Relaxed structures: Ti2TaCu6

In Ti2TaCu6, every Ta atom was replaced by Nb or W. Each began in the structure of Ti2TaCu6, and the atoms and the lattice relaxed within its symmetry.

Ti2TaCu6 (P6/mmm), relaxed in PBEsol (VASP):
{"group": "P6/mmm", "cell": {"a": 7.281, "c": 2.548}, "sites": [["Cu", "6k", 0, 0.3348, 0.5], ["Ta", "1a", 0, 0, 0], ["Ti", "2c", "1/3", "2/3", 0]]}

Ti2TaCu6 (P6/mmm), relaxed in SCAN+rVV10 (VASP):
{"group": "P6/mmm", "cell": {"a": 7.248, "c": 2.547}, "sites": [["Cu", "6k", 0, 0.3347, 0.5], ["Ta", "1a", 0, 0, 0], ["Ti", "2c", "1/3", "2/3", 0]]}

Ti2TaCu6 (P6/mmm), relaxed in optB88-vdW (SIESTA):
{"group": "P6/mmm", "cell": {"a": 7.367, "c": 2.561}, "sites": [["Cu", "6k", 0, 0.3348, 0.5], ["Ta", "1a", 0, 0, 0], ["Ti", "2c", "1/3", "2/3", 0]]}

Ti2NbCu6 (P6/mmm), relaxed in PBEsol (VASP):
{"group": "P6/mmm", "cell": {"a": 7.296, "c": 2.531}, "sites": [["Cu", "6k", 0, 0.3351, 0.5], ["Nb", "1a", 0, 0, 0], ["Ti", "2c", "1/3", "2/3", 0]]}

Ti2NbCu6 (P6/mmm), relaxed in SCAN+rVV10 (VASP):
{"group": "P6/mmm", "cell": {"a": 7.269, "c": 2.54}, "sites": [["Cu", "6k", 0, 0.3359, 0.5], ["Nb", "1a", 0, 0, 0], ["Ti", "2c", "1/3", "2/3", 0]]}

Ti2NbCu6 (P6/mmm), relaxed in optB88-vdW (SIESTA):
{"group": "P6/mmm", "cell": {"a": 7.377, "c": 2.549}, "sites": [["Cu", "6k", 0, 0.3351, 0.5], ["Nb", "1a", 0, 0, 0], ["Ti", "2c", "1/3", "2/3", 0]]}

Ti2WCu6 (P6/mmm), relaxed in PBEsol (VASP):
{"group": "P6/mmm", "cell": {"a": 7.254, "c": 2.514}, "sites": [["Cu", "6k", 0, 0.3329, 0.5], ["Ti", "2c", "1/3", "2/3", 0], ["W", "1a", 0, 0, 0]]}

Ti2WCu6 (P6/mmm), relaxed in SCAN+rVV10 (VASP):
{"group": "P6/mmm", "cell": {"a": 7.222, "c": 2.521}, "sites": [["Cu", "6k", 0, 0.3327, 0.5], ["Ti", "2c", "1/3", "2/3", 0], ["W", "1a", 0, 0, 0]]}

Ti2WCu6 (P6/mmm), relaxed in optB88-vdW (SIESTA):
{"group": "P6/mmm", "cell": {"a": 7.349, "c": 2.527}, "sites": [["Cu", "6k", 0, 0.3333, 0.5], ["Ti", "2c", "1/3", "2/3", 0], ["W", "1a", 0, 0, 0]]}
